Relaxed structures: Cd2ZnSe2Te

In Cd2ZnSe2Te, every Cd atom was replaced by Mg, Hg or Pb. Each began in the structure of Cd2ZnSe2Te, and the atoms and the lattice relaxed within its symmetry.

Hg2ZnSe2Te (Immm), held on the lattice of Cd2ZnSe2Te, relaxed in PBEsol (VASP):
{"group": "Immm", "cell": {"a": 3.935, "b": 5.642, "c": 12.149}, "sites": [["Hg", "4i", 0, 0, 0.3201], ["Se", "4j", 0, 0.5, 0.3481], ["Te", "2d", 0, 0.5, 0], ["Zn", "2a", 0, 0, 0]]}
